Relaxed structures: Ti4MoAl3

Biaxial strain was applied to Ti4MoAl3 in the (100) plane. Positive strain is tensile. Indices refer to the conventional cell of the ordered crystal (Cm). The atoms and the rest of the lattice relaxed, so that the only stress is the imposed one.

Ti4MoAl3 (Cm), -1% biaxial strain in the (100) plane, relaxed in r2SCAN (VASP):
{"group": "Cm", "cell": {"a": 10.007, "b": 9.098, "c": 2.806, "beta": 93.02}, "sites": [["Al", "2a", 0.4882, 0, 0.8703], ["Al", "4b", 0.1401, 0.244, 0.8562], ["Mo", "2a", 0.2427, 0, 0.4592], ["Ti", "2a", 0.2337, 0.5, 0.4021], ["Ti", "2a", 0.4786, 0.5, 0.9063], ["Ti", "4b", 0.3884, 0.2446, 0.3248]]}

Ti4MoAl3 (Cm), -1% biaxial strain in the (100) plane, relaxed in PBEsol (VASP):
{"group": "Cm", "cell": {"a": 9.97, "b": 9.033, "c": 2.778, "beta": 93.08}, "sites": [["Al", "2a", 0.4881, 0, 0.8731], ["Al", "4b", 0.1399, 0.2441, 0.8555], ["Mo", "2a", 0.2422, 0, 0.4553], ["Ti", "2a", 0.2364, 0.5, 0.4033], ["Ti", "2a", 0.4784, 0.5, 0.91], ["Ti", "4b", 0.3875, 0.2456, 0.3237]]}

Ti4MoAl3 (Cm), -2% biaxial strain in the (100) plane, relaxed in r2SCAN (VASP):
{"group": "Cm", "cell": {"a": 10.123, "b": 9.006, "c": 2.778, "beta": 93.75}, "sites": [["Al", "2a", 0.4903, 0, 0.8692], ["Al", "4b", 0.1386, 0.2433, 0.8502], ["Mo", "2a", 0.2447, 0, 0.4622], ["Ti", "2a", 0.2356, 0.5, 0.409], ["Ti", "2a", 0.4792, 0.5, 0.9233], ["Ti", "4b", 0.3865, 0.244, 0.3179]]}

Ti4MoAl3 (Cm), -2% biaxial strain in the (100) plane, relaxed in PBEsol (VASP):
{"group": "Cm", "cell": {"a": 10.093, "b": 8.941, "c": 2.75, "beta": 93.92}, "sites": [["Al", "2a", 0.4903, 0, 0.8725], ["Al", "4b", 0.1384, 0.2431, 0.848], ["Mo", "2a", 0.2446, 0, 0.4576], ["Ti", "2a", 0.2381, 0.5, 0.4126], ["Ti", "2a", 0.479, 0.5, 0.9304], ["Ti", "4b", 0.3856, 0.245, 0.3154]]}

Ti4MoAl3 (Cm), -3% biaxial strain in the (100) plane, relaxed in r2SCAN (VASP):
{"group": "Cm", "cell": {"a": 10.279, "b": 8.914, "c": 2.749, "beta": 95.24}, "sites": [["Al", "2a", 0.4933, 0, 0.8682], ["Al", "4b", 0.1361, 0.2415, 0.8351], ["Mo", "2a", 0.2473, 0, 0.4642], ["Ti", "2a", 0.2388, 0.5, 0.4257], ["Ti", "2a", 0.4807, 0.5, 0.9643], ["Ti", "4b", 0.3839, 0.2426, 0.3037]]}

Ti4MoAl3 (Cm), -3% biaxial strain in the (100) plane, relaxed in PBEsol (VASP):
{"group": "Cm", "cell": {"a": 10.332, "b": 8.85, "c": 2.724, "beta": 96.79}, "sites": [["Al", "2a", 0.4961, 0, 0.87], ["Al", "4b", 0.1323, 0.2374, 0.812], ["Mo", "2a", 0.2506, 0, 0.4554], ["Ti", "2a", 0.2445, 0.5, 0.4599], ["Ti", "2a", 0.4836, 0.5, 0.0384], ["Ti", "4b", 0.3803, 0.2416, 0.2761]]}

Ti4MoAl3 (Cm), -3% biaxial strain in the (100) plane, other dimensions held, relaxed in r2SCAN (VASP):
{"group": "Cm", "cell": {"a": 9.905, "b": 8.914, "c": 2.749, "beta": 92.54}, "sites": [["Al", "2a", 0.4891, 0, 0.8712], ["Al", "4b", 0.1396, 0.2453, 0.8585], ["Mo", "2a", 0.2425, 0, 0.4597], ["Ti", "2a", 0.2337, 0.5, 0.3988], ["Ti", "2a", 0.4792, 0.5, 0.9002], ["Ti", "4b", 0.3882, 0.2453, 0.3265]]}

Ti4MoAl3 (Cm), -3% biaxial strain in the (100) plane, other dimensions held, relaxed in PBEsol (VASP):
{"group": "Cm", "cell": {"a": 9.867, "b": 8.85, "c": 2.722, "beta": 92.54}, "sites": [["Al", "2a", 0.489, 0, 0.8734], ["Al", "4b", 0.1395, 0.2455, 0.8585], ["Mo", "2a", 0.242, 0, 0.4563], ["Ti", "2a", 0.2362, 0.5, 0.4001], ["Ti", "2a", 0.479, 0.5, 0.9026], ["Ti", "4b", 0.3875, 0.2462, 0.3254]]}
